Relaxed structures: WRu2Al

Films of WRu2Al with (110) faces were cut to different thicknesses. Each has the bulk's composition, and bare surfaces. The in-plane lattice was held at the bulk's, and all atoms relaxed.

WRu2Al (P4/mmm), relaxed in r2SCAN (VASP):
{"group": "P4/mmm", "cell": {"a": 2.99, "c": 6.265}, "sites": [["Al", "1d", 0.5, 0.5, 0.5], ["Ru", "2g", 0, 0, 0.2609], ["W", "1c", 0.5, 0.5, 0]]}

The (110) surface of WRu2Al (P4/mmm), 4.2 Å film, relaxed in r2SCAN (VASP):
8
Lattice="6.2657 0 0 0 4.2281 0 0 0 15.1033" pbc="T T F"
Al 3.133 0 6.418
W 0 0 6.503
Ru 1.512 2.114 6.579
Ru 4.754 2.114 6.579
Ru 1.512 0 8.524
Ru 4.754 0 8.524
W 0 2.114 8.6
Al 3.133 2.114 8.685

The (110) surface of WRu2Al (P4/mmm), 6.3 Å film, relaxed in r2SCAN (VASP):
12
Lattice="6.2657 0 0 0 4.2281 0 0 0 17.2065" pbc="T T F"
Al 3.133 0 6.28
Ru 1.604 2.114 6.55
Ru 4.662 2.114 6.55
W 0 0 6.712
Ru 1.715 0 8.603
Ru 4.551 0 8.603
W 0 2.114 8.603
Al 3.133 2.114 8.603
W 0 0 10.494
Ru 1.604 2.114 10.656
Ru 4.662 2.114 10.656
Al 3.133 0 10.926

The (110) surface of WRu2Al (P4/mmm), 8.4 Å film, relaxed in r2SCAN (VASP):
16
Lattice="6.2657 0 0 0 4.2281 0 0 0 19.3098" pbc="T T F"
Al 3.133 0 6.287
Ru 1.579 2.114 6.544
Ru 4.687 2.114 6.544
W 0 0 6.657
Al 3.133 2.114 8.533
Ru 1.679 0 8.589
Ru 4.587 0 8.589
W 0 2.114 8.658
W 0 0 10.652
Ru 1.679 2.114 10.721
Ru 4.587 2.114 10.721
Al 3.133 0 10.777
W 0 2.114 12.653
Ru 1.579 0 12.766
Ru 4.687 0 12.766
Al 3.133 2.114 13.023
